Computed properties of TiNbMoGa (P4mm)

The starting structure is a calculated one from the Alexandria database (agm005210103).

Our DFT code relaxed the cell in r2SCAN, with our DFT code's soft PAW datasets, plane waves to 500 eV, Gaussian smearing of 0.1 eV. A copy was also relaxed with the hybrid HSE06 (our DFT code).

Computing times, on virtual CPUs of a shared AMD EPYC server
Method | k-points | One run
r2SCAN (our DFT code) | 11×11×6 | 42 s on 1 CPU
r2SCAN+rVV10 (VASP) | 11×11×6 | not given
MS0 (VASP) | 11×11×6 | not given
HSE06 (our DFT code) | 9×9×5 | 65 s on 2 CPUs
PBEsol+DMFT (w2dynamics) | 18×18×10 | not given
One run is the wall time to compute the 4-atom cell from scratch, at fixed geometry with those k-points, plus any analysis of its bands, orbitals and charges, which differs between methods. DMFT's k-points and times are for primitive cells, which can have fewer atoms, and one run covers its bands and all the iterations of its loop.

The plasma energy is the unscreened one, from the bands' slopes on the Fermi surface, which was sampled on a fine grid of its own, and not on the k-mesh. It is not the plasmon's energy, which is shifted by transitions between bands. Among metals that have been measured, Drude fits to optical data mostly come within 10% of such values for simple and noble metals. They are up to about 40% lower for transition metals and their compounds, and lower still for strongly correlated ones. The mean over directions is a root mean square. The resistivity is only the part that phonons cause in a perfect, ordered crystal, by the Boltzmann equation with harmonic phonons and no thermal expansion. In tests, half of 74 compounds measured 1.1 to 2 times r2SCAN's value, or 1.2 to 2.1 times PBEsol's, in part from their defects. A quarter measured more, carbides often several times as much, and a few about a third less than was computed. The mean over directions is the inverse of the mean conductivity, and is near a polycrystal's value. HSE06 tends to make a metal's bands too wide and its moments too large, so a GGA is often nearer to measurement.

The crystal is tetragonal (P4mm). Its primitive cell in POSCAR format:
TiNbMoGa
1.0
3.2763 0 0
0 3.2763 0
0 0 6.0157
Ti Ga Nb Mo
1 1 1 1
Direct
0 0 0.9989
0.5 0.5 0.7509
0 0 0.4877
0.5 0.5 0.2415

Property | r2SCAN | HSE06
Formation energy (eV/atom) | −0.356 | −0.375
Volume per atom (Å³) | 16.14 | 16.05
Resistivity from phonons at 300 K (mean over directions), in μΩ cm | 33.2 | n/a
Drude plasma energy (mean over directions), in eV | 2.93 | n/a

It has no band gap in r2SCAN. It has none in HSE06 either. Dynamical mean-field theory (PBEsol+DMFT in w2dynamics; U = 3.2 eV and J = 0.53 eV on Mo d; U = 3 eV and J = 0.48 eV on Nb d; U = 3.7 eV and J = 0.57 eV on Ti d) describes the paramagnet at 600 K. Such results depend on U and J. The paramagnet is a Fermi liquid. It has a mass enhancement of 1.1 and no large unscreened d moment.

At 0 K, r2SCAN finds no imaginary vibration in a supercell of 128 atoms.